Relaxed structures: ZnO

The amount of Mg in ZnO was varied, by putting it in place of one Zn atom in cells of 36, 16 and 8 atoms. In each cell the atoms and the lattice relaxed.

Mg substituting for Zn in ZnO (P63mc), 5.56% Mg, relaxed in PBE (VASP):
{"group": "R3m", "cell": {"a": 9.861, "c": 15.895}, "sites": [["Mg", "3a", 0, 0, 0.2772], ["O", "3a", 0, 0, 0.072], ["O", "3a", 0, 0, 0.4026], ["O", "3a", 0, 0, 0.7379], ["O", "9b", 0.1103, 0.2206, 0.2381], ["O", "9b", 0.111, 0.2219, 0.5709], ["O", "9b", 0.1111, 0.5556, 0.5713], ["O", "18c", 0.0002, 0.3333, 0.4044], ["Zn", "3a", 0, 0, 0.6115], ["Zn", "3a", 0, 0, 0.9453], ["Zn", "9b", 0.1101, 0.5551, 0.7782], ["Zn", "9b", 0.1106, 0.2212, 0.4444], ["Zn", "9b", 0.1111, 0.5556, 0.4448], ["Zn", "18c", 0.0007, 0.3336, 0.2777]]}

Mg substituting for Zn in ZnO (P63mc), 12.5% Mg, relaxed in PBE (VASP):
16
Lattice="-2.8468 -5.2899 1.6435 2.8467 -5.2899 -1.6437 5.6936 0.0001 3.2872" pbc="T T T"
O 1.89 -8.566 -0.013
O 3.795 -5.926 0.001
Zn 1.894 -5.285 -0.007
O 1.897 -3.275 -0.002
O 4.759 -8.562 1.646
Zn 0.96 -7.942 1.643
O 6.642 -5.95 1.644
O 0.951 -5.926 1.643
Zn -0.946 -5.289 1.649
Zn 4.756 -5.281 1.637
O 4.74 -3.272 1.657
Zn 0.943 -2.652 1.653
Zn 3.791 -7.928 3.279
O 3.794 -5.912 3.285
Zn 1.887 -5.281 3.293
Mg 3.796 -2.652 3.288

Mg substituting for Zn in ZnO (P63mc), 25% Mg, relaxed in PBE (VASP):
8
Lattice="2.8516 0 -1.6463 -2.8516 0 -1.6463 0 10.5201 0" pbc="T T T"
Zn -0.951 0.021 -1.646
O -0.951 2.029 -1.646
Mg 0.951 2.601 -1.646
O 0.951 4.601 -1.646
Zn -0.951 5.249 -1.646
O -0.951 7.263 -1.646
Zn 0.951 7.892 -1.646
O 0.951 9.908 -1.646
